Relaxed structures: GaAl7N8

One point defect at a time was put into GaAl7N8: N vacancy (site 1 of 6); Al vacancy (site 1 of 5); Al vacancy (site 3 of 5). The perfect cell has 48 atoms. Its lattice was held, and the atoms relaxed.

GaAl7N8 (Amm2), relaxed in r2SCAN:
{"group": "Amm2", "cell": {"a": 3.295, "b": 8.412, "c": 11.414}, "sites": [["Al", "2a", 0, 0, 0.4591], ["Al", "2a", 0, 0, 0.9582], ["Al", "2b", 0.5, 0, 0.7083], ["Al", "4d", 0, 0.2461, 0.792], ["Al", "4e", 0.5, 0.2478, 0.5413], ["Ga", "2b", 0.5, 0, 0.2076], ["N", "2a", 0, 0, 0.2941], ["N", "2a", 0, 0, 0.7927], ["N", "2b", 0.5, 0, 0.039], ["N", "2b", 0.5, 0, 0.5408], ["N", "4d", 0, 0.2499, 0.4586], ["N", "4e", 0.5, 0.2427, 0.7081]]}

GaAl7N8 (Amm2), relaxed in PBEsol:
{"group": "Amm2", "cell": {"a": 3.303, "b": 8.417, "c": 11.443}, "sites": [["Al", "2a", 0, 0, 0.4591], ["Al", "2a", 0, 0, 0.9582], ["Al", "2b", 0.5, 0, 0.7084], ["Al", "4d", 0, 0.2464, 0.792], ["Al", "4e", 0.5, 0.248, 0.5414], ["Ga", "2b", 0.5, 0, 0.2076], ["N", "2a", 0, 0, 0.2939], ["N", "2a", 0, 0, 0.7927], ["N", "2b", 0.5, 0, 0.0391], ["N", "2b", 0.5, 0, 0.5408], ["N", "4d", 0, 0.2499, 0.4586], ["N", "4e", 0.5, 0.2427, 0.7081]]}

GaAl7N8 (Amm2), relaxed in r2SCAN+D3(BJ)-ATM:
{"group": "Amm2", "cell": {"a": 3.289, "b": 8.381, "c": 11.394}, "sites": [["Al", "2a", 0, 0, 0.4591], ["Al", "2a", 0, 0, 0.9582], ["Al", "2b", 0.5, 0, 0.7083], ["Al", "4d", 0, 0.2463, 0.792], ["Al", "4e", 0.5, 0.2479, 0.5413], ["Ga", "2b", 0.5, 0, 0.2076], ["N", "2a", 0, 0, 0.2942], ["N", "2a", 0, 0, 0.7927], ["N", "2b", 0.5, 0, 0.0389], ["N", "2b", 0.5, 0, 0.5408], ["N", "4d", 0, 0.2499, 0.4586], ["N", "4e", 0.5, 0.2429, 0.7081]]}

A neutral N vacancy (site 1 of 6) in GaAl7N8 (Amm2), 48-atom cell, spin-polarized, relaxed in r2SCAN:
47
Lattice="3.2947 -4.2061 5.7068 -3.2947 4.2061 5.7068 -3.2947 -8.4122 0" pbc="T T T"
N -1.645 -4.163 0.452
Ga -1.647 -8.412 2.181
N -1.65 -6.186 2.374
Al -1.639 -4.168 2.392
N -1.637 -2.145 2.387
Ga -1.623 0.003 2.384
Al -3.285 -6.286 3.34
Al -0.022 -6.283 3.332
N -3.279 -4.183 3.31
N 0 -4.206 3.35
Al -3.306 -2.149 3.333
Al 0.022 -2.129 3.332
N -3.258 -8.403 3.368
Al -0.021 -8.33 5.237
N -0.008 -6.294 5.246
Al -3.433 -4.207 5.21
Al 0 -4.206 5.233
N 0.008 -2.118 5.246
Al 0.021 -0.082 5.237
Al -3.295 0 5.226
N 0.039 -10.562 5.259
N -3.333 -6.262 5.259
N -3.34 -2.125 5.261
N -3.249 2.125 5.261
N -1.687 -4.197 6.141
N 1.687 -4.215 6.141
Al -1.62 -10.541 6.188
N -1.647 -8.412 6.174
Al -1.675 -6.284 6.188
Al 1.665 -6.268 6.186
Al -1.665 -2.144 6.186
Al -4.954 -1.925 6.203
N -1.649 -0.043 6.159
Al -1.636 1.925 6.203
N -1.635 -10.465 8.085
Al -1.647 -8.412 8.093
N -1.66 -6.359 8.085
Ga -1.672 -4.209 8.091
N -1.658 -2.061 8.094
Al -1.656 -0.038 8.099
N -1.645 1.98 8.08
Al -3.305 -6.332 9.047
Al 0.011 -2.057 9.04
N -0.016 -0.024 9.017
N -3.332 -4.215 9.075
N 0 -4.206 9.068
Al -3.157 -8.411 10.917

A neutral N vacancy (site 1 of 6) in GaAl7N8 (Amm2), 48-atom cell, spin-polarized, relaxed in PBEsol:
47
Lattice="3.3031 -4.2086 5.7213 -3.3031 4.2086 5.7213 -3.3031 -8.4172 0" pbc="T T T"
N -1.649 -4.161 0.455
Ga -1.652 -8.417 2.18
N -1.654 -6.191 2.377
Al -1.642 -4.169 2.399
N -1.642 -2.146 2.393
Ga -1.627 0.003 2.388
Al -3.293 -6.291 3.348
Al -0.022 -6.292 3.34
N -3.286 -4.188 3.322
Al -3.314 -2.147 3.342
Al 0.022 -2.125 3.34
N -3.267 -8.409 3.373
N 0 -4.209 3.359
Al -3.443 -4.21 5.228
Al 0 -4.209 5.247
Al -3.303 0 5.238
N 0.038 -10.561 5.272
Al -0.02 -8.342 5.25
N -3.341 -6.273 5.272
N -0.008 -6.297 5.259
N -3.348 -2.125 5.274
N 0.008 -2.12 5.259
Al 0.02 -0.075 5.25
N -3.258 2.125 5.274
Al -1.625 -10.544 6.205
N -1.652 -8.417 6.192
Al -1.678 -6.29 6.205
Al 1.669 -6.274 6.202
N -1.694 -4.201 6.157
N 1.694 -4.216 6.157
Al -1.669 -2.143 6.202
Al -4.966 -1.925 6.218
N -1.654 -0.048 6.176
Al -1.641 1.925 6.218
N -1.64 -10.47 8.107
Al -1.652 -8.417 8.117
N -1.663 -6.364 8.107
Ga -1.676 -4.212 8.109
N -1.661 -2.063 8.115
Al -1.661 -0.04 8.121
N -1.649 1.982 8.098
N -0.017 -0.021 9.044
Al -3.313 -6.334 9.069
N -3.34 -4.217 9.094
N 0 -4.209 9.087
Al 0.011 -2.062 9.064
Al -3.163 -8.416 10.949

A neutral N vacancy (site 1 of 6) in GaAl7N8 (Amm2), 48-atom cell, spin-polarized, relaxed in r2SCAN+D3(BJ)-ATM:
47
Lattice="3.289 -4.1905 5.6968 -3.289 4.1905 5.6968 -3.289 -8.381 0" pbc="T T T"
N -1.642 -4.146 0.452
Ga -1.644 -8.381 2.174
N -1.647 -6.166 2.369
Al -1.636 -4.152 2.388
N -1.634 -2.135 2.383
Ga -1.62 0.003 2.379
Al -3.279 -6.262 3.334
Al -0.022 -6.263 3.327
N -3.272 -4.169 3.305
N 0 -4.19 3.343
Al -3.3 -2.139 3.328
Al 0.022 -2.118 3.327
N -3.251 -8.372 3.361
Al -0.02 -8.304 5.228
N -0.008 -6.271 5.237
Al -3.429 -4.191 5.202
Al 0 -4.19 5.224
N 0.008 -2.11 5.237
Al 0.02 -0.077 5.228
Al -3.289 0 5.218
N 0.039 -10.519 5.25
N -3.328 -6.243 5.25
N -3.334 -2.118 5.252
N -3.244 2.118 5.252
N -1.685 -4.183 6.129
N 1.685 -4.198 6.129
N -1.647 -0.045 6.149
Al -1.618 -10.501 6.177
N -1.644 -8.381 6.164
Al -1.671 -6.261 6.177
Al 1.662 -6.246 6.175
Al -1.662 -2.135 6.175
Al -4.944 -1.921 6.193
Al -1.634 1.921 6.193
N -1.633 -10.427 8.072
Al -1.644 -8.381 8.08
N -1.656 -6.335 8.072
Ga -1.669 -4.193 8.076
N -1.655 -2.055 8.079
Al -1.653 -0.038 8.085
N -1.642 1.975 8.066
Al -3.299 -6.309 9.031
Al 0.011 -2.052 9.025
N -0.017 -0.022 9.002
N -3.327 -4.199 9.058
N 0 -4.19 9.053
Al -3.149 -8.38 10.899

A neutral Al vacancy (site 1 of 5) in GaAl7N8 (Amm2), 48-atom cell, spin-polarized, relaxed in r2SCAN:
47
Lattice="3.2947 -4.2061 5.7068 -3.2947 4.2061 5.7068 -3.2947 -8.4122 0" pbc="T T T"
N -1.644 -4.268 0.474
N -1.646 -2.255 2.345
Ga -1.683 0.307 2.261
Ga -1.647 -8.407 2.361
N -1.634 -6.28 2.389
Al -1.632 -4.248 2.393
Al -3.269 -2.13 3.312
Al -0.051 -1.996 3.281
N -0.029 0.016 3.315
Al -3.279 -6.295 3.382
Al 0.003 -6.301 3.368
N 0.008 -4.264 3.38
N -3.275 -4.221 3.352
N -0.14 -2.037 5.134
N 0.135 -10.529 5.152
N -0.014 -6.432 5.243
Al -3.285 -4.179 5.232
Al 0.062 -3.888 5.237
N -3.285 -2.137 5.248
Al 0.011 -0.113 5.245
Al -3.294 -0.001 5.22
N -3.32 2.001 5.243
Al -0.022 -8.644 5.255
N -3.262 -6.32 5.274
N 1.619 -4.361 6.127
N -4.958 -4.245 6.137
N -1.601 -4.215 6.146
N -1.643 -8.419 6.176
Al 1.633 -6.34 6.18
Al -1.619 -6.201 6.175
Al -4.918 -2.103 6.183
Al -1.66 -2.035 6.188
N -1.657 -0.005 6.196
Al -1.661 2.096 6.156
N -1.63 -6.417 8.038
Al -1.638 -8.504 8.073
Ga -1.617 -4.162 8.087
N -1.643 -2.07 8.101
Al -1.675 0.038 8.1
N -1.67 2.047 8.074
N -1.662 -10.414 8.291
Al -3.275 -6.359 8.999
N 0.031 -4.318 9.038
N -3.286 -4.233 9.053
Al -0.022 -1.953 9.104
N -0.035 0.011 9.06
Al -3.353 -8.2 10.966

A neutral Al vacancy (site 1 of 5) in GaAl7N8 (Amm2), 48-atom cell, spin-polarized, relaxed in PBEsol:
47
Lattice="3.3031 -4.2086 5.7213 -3.3031 4.2086 5.7213 -3.3031 -8.4172 0" pbc="T T T"
N -1.649 -4.261 0.473
Ga -1.677 0.287 2.271
Ga -1.655 -8.414 2.365
N -1.644 -6.279 2.396
Al -1.638 -4.242 2.395
N -1.652 -2.248 2.355
Al -3.276 -2.131 3.325
Al -0.046 -2.017 3.29
N -0.023 0.013 3.334
Al -3.287 -6.302 3.394
Al 0 -6.314 3.378
N 0.008 -4.258 3.381
N -3.289 -4.217 3.36
N 0.13 -10.53 5.166
Al -3.297 -4.182 5.247
N -0.127 -2.058 5.155
Al -3.302 -0.01 5.238
Al -0.032 -8.622 5.272
N -0.014 -6.416 5.256
N -3.277 -6.307 5.288
Al 0.059 -3.935 5.251
N -3.295 -2.129 5.261
Al 0.024 -0.126 5.267
N -3.328 2.011 5.259
N 1.634 -4.359 6.145
N -1.646 -8.39 6.193
Al 1.632 -6.357 6.196
Al -1.623 -6.231 6.188
N -4.972 -4.242 6.155
N -1.615 -4.206 6.165
Al -4.934 -2.092 6.199
Al -1.662 -2.057 6.206
N -1.655 -0.003 6.205
Al -1.666 2.097 6.171
Al -1.643 -8.52 8.082
N -1.632 -6.396 8.067
Ga -1.627 -4.176 8.105
N -1.65 -2.066 8.123
Al -1.675 0.032 8.115
N -1.673 2.047 8.091
N -1.664 -10.432 8.309
Al -3.286 -6.353 9.022
N 0.029 -4.303 9.059
N -3.3 -4.231 9.07
Al -0.024 -1.971 9.126
N -0.026 0.013 9.075
Al -3.358 -8.21 10.988

A neutral Al vacancy (site 1 of 5) in GaAl7N8 (Amm2), 48-atom cell, spin-polarized, relaxed in r2SCAN+D3(BJ)-ATM:
47
Lattice="3.289 -4.1905 5.6968 -3.289 4.1905 5.6968 -3.289 -8.381 0" pbc="T T T"
N -1.645 -4.246 0.471
N -1.643 -2.24 2.342
Ga -1.676 0.294 2.257
Ga -1.645 -8.38 2.359
N -1.632 -6.254 2.383
Al -1.631 -4.23 2.386
N -3.271 -4.201 3.344
Al -3.262 -2.12 3.308
Al -0.049 -1.997 3.278
N -0.028 0.017 3.314
Al -3.273 -6.273 3.373
Al 0.002 -6.283 3.36
N 0.007 -4.242 3.372
N 0.129 -10.496 5.146
N -0.133 -2.031 5.131
Al -0.026 -8.616 5.249
N -0.013 -6.392 5.234
Al -3.279 -4.167 5.222
Al 0.061 -3.886 5.229
N -3.28 -2.123 5.239
Al 0.015 -0.113 5.238
Al -3.289 -0.002 5.214
N -3.311 2.003 5.233
N -3.259 -6.288 5.262
N 1.617 -4.345 6.115
N -4.947 -4.227 6.128
N -1.601 -4.195 6.137
Al -1.657 2.087 6.146
N -1.638 -8.372 6.164
Al 1.631 -6.323 6.17
Al -1.619 -6.187 6.163
Al -4.911 -2.1 6.172
Al -1.656 -2.035 6.179
N -1.652 -0.002 6.184
N -1.629 -6.38 8.028
Al -1.635 -8.472 8.053
Ga -1.617 -4.155 8.074
N -1.642 -2.059 8.087
Al -1.67 0.033 8.085
N -1.667 2.042 8.06
N -1.656 -10.377 8.265
Al -3.271 -6.34 8.986
N 0.031 -4.291 9.024
N -3.282 -4.21 9.044
N -0.031 0.01 9.04
Al -0.02 -1.957 9.083
Al -3.346 -8.185 10.945

A neutral Al vacancy (site 3 of 5) in GaAl7N8 (Amm2), 48-atom cell, spin-polarized, relaxed in r2SCAN:
47
Lattice="3.2947 -4.2061 5.7068 -3.2947 4.2061 5.7068 -3.2947 -8.4122 0" pbc="T T T"
N -1.636 -4.242 0.427
N -1.479 -6.252 2.267
Ga -1.732 -8.161 2.426
Al -1.665 -4.35 2.378
N -1.671 -2.303 2.387
Ga -1.555 0.324 2.402
Al 0.028 -6.27 3.336
N -3.294 -4.25 3.331
Al -0.028 -2.145 3.328
Al -3.254 -1.984 3.314
N 0.015 -4.266 3.353
N -0.022 -0.176 3.376
N -0.022 -10.527 5.227
Al 0.007 -8.408 5.222
Al -3.32 -8.15 5.186
N 0.015 -6.345 5.24
Al -3.292 -4.358 5.211
Al 0.02 -4.239 5.249
N -3.266 -2.151 5.181
N -0.008 -2.221 5.212
Al -3.274 0.052 5.237
N -3.292 2.075 5.25
N -3.314 -6.281 5.421
Al -1.697 -10.38 6.122
N -1.662 -8.398 6.133
Al -4.908 -2.104 6.121
Al -1.632 -6.333 6.219
Al 1.652 -6.322 6.224
Al -4.969 -6.205 6.247
N 1.658 -4.288 6.204
N -4.969 -4.202 6.17
N -1.634 -4.239 6.165
Al -1.633 -2.105 6.155
N -1.635 -0.069 6.156
N 1.482 -1.991 7.97
Al -1.635 -8.487 8.098
N -1.609 -6.406 8.122
Ga -1.643 -4.164 8.081
N -1.638 -2.076 8.087
Al -1.648 -0.01 8.071
N -1.68 1.964 8.098
Al -3.316 -6.315 9.013
N -3.312 -4.263 9.045
N 0.04 -4.219 9.054
Al -0.017 -2.018 9.054
N -0.016 -0.002 9.067
Al -3.318 -8.357 10.954

A neutral Al vacancy (site 3 of 5) in GaAl7N8 (Amm2), 48-atom cell, spin-polarized, relaxed in PBEsol (doubtful):
47
Lattice="3.3031 -4.2086 5.7213 -3.3031 4.2086 5.7213 -3.3031 -8.4172 0" pbc="T T T"
N -1.641 -4.238 0.431
N -1.485 -6.26 2.274
Ga -1.734 -8.172 2.426
Al -1.673 -4.357 2.388
N -1.679 -2.294 2.396
Ga -1.561 0.309 2.41
Al 0.028 -6.272 3.344
N -3.3 -4.236 3.337
Al -0.025 -2.161 3.339
Al -3.267 -1.993 3.323
N 0.013 -4.262 3.362
N -0.017 -0.184 3.381
N -0.022 -10.531 5.241
Al 0.006 -8.409 5.238
Al -3.329 -8.181 5.202
Al -3.301 -4.354 5.219
N -0.006 -2.212 5.231
N -3.277 -2.146 5.196
Al -3.284 0.052 5.249
N 0.012 -6.343 5.252
Al 0.02 -4.236 5.264
N -3.303 2.081 5.265
N -3.319 -6.292 5.421
Al -1.697 -10.395 6.143
Al -4.924 -2.1 6.138
N -1.664 -8.401 6.154
Al -1.636 -6.335 6.232
Al 1.652 -6.33 6.238
N 1.664 -4.286 6.222
N -4.977 -4.205 6.183
N -1.642 -4.237 6.18
Al -1.639 -2.106 6.173
N -1.644 -0.067 6.173
Al -4.979 -6.215 6.256
N 1.495 -1.998 7.999
Al -1.634 -8.492 8.12
N -1.617 -6.402 8.141
Ga -1.65 -4.164 8.101
N -1.641 -2.071 8.106
Al -1.652 -0.009 8.092
N -1.68 1.969 8.113
Al -3.325 -6.318 9.036
N -3.321 -4.264 9.069
N 0.037 -4.215 9.075
Al -0.017 -2.029 9.08
N -0.012 -0.003 9.088
Al -3.324 -8.364 10.981

A neutral Al vacancy (site 3 of 5) in GaAl7N8 (Amm2), 48-atom cell, spin-polarized, relaxed in r2SCAN+D3(BJ)-ATM:
47
Lattice="3.289 -4.1905 5.6968 -3.289 4.1905 5.6968 -3.289 -8.381 0" pbc="T T T"
N -1.635 -4.221 0.43
N -1.48 -6.228 2.266
Ga -1.73 -8.135 2.422
Al -1.663 -4.332 2.378
N -1.668 -2.287 2.382
Ga -1.552 0.314 2.399
Al 0.026 -6.253 3.329
N -3.289 -4.226 3.326
N 0.015 -4.246 3.347
Al -0.026 -2.14 3.321
Al -3.25 -1.983 3.309
N -0.021 -0.178 3.372
N -0.02 -10.484 5.219
Al 0.005 -8.378 5.214
Al -3.315 -8.13 5.179
N 0.014 -6.317 5.232
Al -3.288 -4.342 5.203
Al 0.02 -4.225 5.238
N -0.006 -2.205 5.204
N -3.263 -2.133 5.175
Al -3.269 0.042 5.227
N -3.287 2.07 5.24
N -3.306 -6.259 5.405
Al -1.69 -10.35 6.117
N -1.659 -8.367 6.124
N -1.633 -4.215 6.149
Al -4.901 -2.097 6.115
Al -1.632 -2.101 6.145
N -1.633 -0.064 6.148
Al -1.63 -6.311 6.205
Al 1.649 -6.301 6.211
Al -4.958 -6.19 6.23
N 1.656 -4.264 6.189
N -4.959 -4.187 6.159
N 1.486 -1.984 7.96
Al -1.633 -8.455 8.082
N -1.609 -6.375 8.105
Ga -1.641 -4.157 8.066
N -1.636 -2.067 8.071
Al -1.645 -0.011 8.057
N -1.674 1.964 8.082
Al -3.309 -6.291 8.998
N -3.308 -4.24 9.031
N 0.04 -4.2 9.038
Al -0.015 -2.02 9.037
N -0.015 -0.002 9.05
Al -3.31 -8.329 10.933
